Relaxed structures: Zr6CN3

In Zr6CN3, one N atom in 9 (site 3 of 3) was replaced by O, F or S. All runs used one cell of 30 atoms, in which the atoms and the lattice relaxed.

O substituting for N (site 3 of 3) in Zr6CN3 (R3), 1 in 9, relaxed in PBE:
30
Lattice="0 -2.8407 -4.9202 0 5.6814 0 15.8244 0 0" pbc="T T T"
Zr 3.98 -0.969 -4.918
Zr 14.511 -0.928 -4.883
Zr 6.59 0.902 -4.881
Zr 11.861 1.006 -4.9
Zr 11.861 -1.906 -3.341
Zr 6.59 -1.838 -3.261
C 0.1 0 -3.28
N 5.176 0 -3.28
N 7.991 0 -3.28
N 13.106 0 -3.28
Zr 3.98 1.903 -3.3
Zr 14.511 1.852 -3.282
Zr 9.237 1.915 -3.244
Zr 1.298 3.753 -3.226
Zr 14.511 -0.925 -1.675
Zr 6.59 0.935 -1.698
Zr 3.98 -0.934 -1.622
Zr 11.861 0.9 -1.599
Zr 1.298 1.011 -1.637
N 2.724 2.841 -1.64
N 7.824 2.841 -1.64
C 10.65 2.841 -1.64
N 15.74 2.841 -1.64
Zr 9.237 4.693 -1.64
Zr 1.298 3.758 -0.057
O 2.546 0 0
C 5.355 0 0
N 10.453 0 0
N 13.269 0 0
Zr 9.237 1.914 -0.036

F substituting for N (site 3 of 3) in Zr6CN3 (R3), 1 in 9, relaxed in PBE:
30
Lattice="0 -2.8492 -4.9349 0 5.6984 0 15.8753 0 0" pbc="T T T"
Zr 14.532 -0.934 -4.897
Zr 6.636 0.91 -4.898
Zr 11.891 1.01 -4.914
Zr 11.891 -1.911 -3.352
Zr 6.636 -1.847 -3.274
C 0.064 0 -3.29
N 5.229 0 -3.29
N 8.027 0 -3.29
N 13.134 0 -3.29
Zr 4.058 1.886 -3.263
Zr 9.271 1.921 -3.253
Zr 14.532 1.859 -3.295
Zr 1.263 3.803 -3.182
Zr 14.532 -0.925 -1.678
Zr 6.636 0.938 -1.698
Zr 1.263 1.041 -1.702
Zr 4.058 4.732 -1.671
Zr 11.891 0.902 -1.603
N 2.748 2.849 -1.645
N 7.859 2.849 -1.645
C 10.683 2.849 -1.645
N 15.776 2.849 -1.645
Zr 9.271 4.706 -1.644
Zr 1.263 3.704 -0.05
F 2.535 0 0
C 5.342 0 0
N 10.481 0 0
N 13.296 0 0
Zr 4.058 1.93 -0.002
Zr 9.271 1.92 -0.037

S substituting for N (site 3 of 3) in Zr6CN3 (R3), 1 in 9, relaxed in PBE:
30
Lattice="0 -2.8656 -4.9634 0 5.7312 0 15.9803 0 0" pbc="T T T"
Zr 14.588 -0.942 -4.922
Zr 6.713 0.915 -4.921
Zr 11.955 1.016 -4.942
Zr 11.955 -1.923 -3.372
Zr 6.713 -1.854 -3.295
C 0.012 0 -3.309
N 5.307 0 -3.309
N 8.114 0 -3.309
N 13.188 0 -3.309
Zr 4.125 1.907 -3.269
Zr 9.343 1.933 -3.27
Zr 14.588 1.868 -3.318
Zr 1.231 3.845 -3.147
Zr 1.231 1.084 -1.756
Zr 14.588 -0.926 -1.686
Zr 6.713 0.939 -1.71
N 2.766 2.866 -1.654
N 7.937 2.866 -1.654
C 10.756 2.866 -1.654
N 15.808 2.866 -1.654
Zr 4.125 4.743 -1.678
Zr 9.343 4.731 -1.654
Zr 11.955 0.906 -1.612
Zr 1.231 3.668 -0.06
S 2.563 0 0
C 5.478 0 0
N 10.549 0 0
N 13.36 0 0
Zr 4.125 1.947 -0.017
Zr 9.343 1.933 -0.039
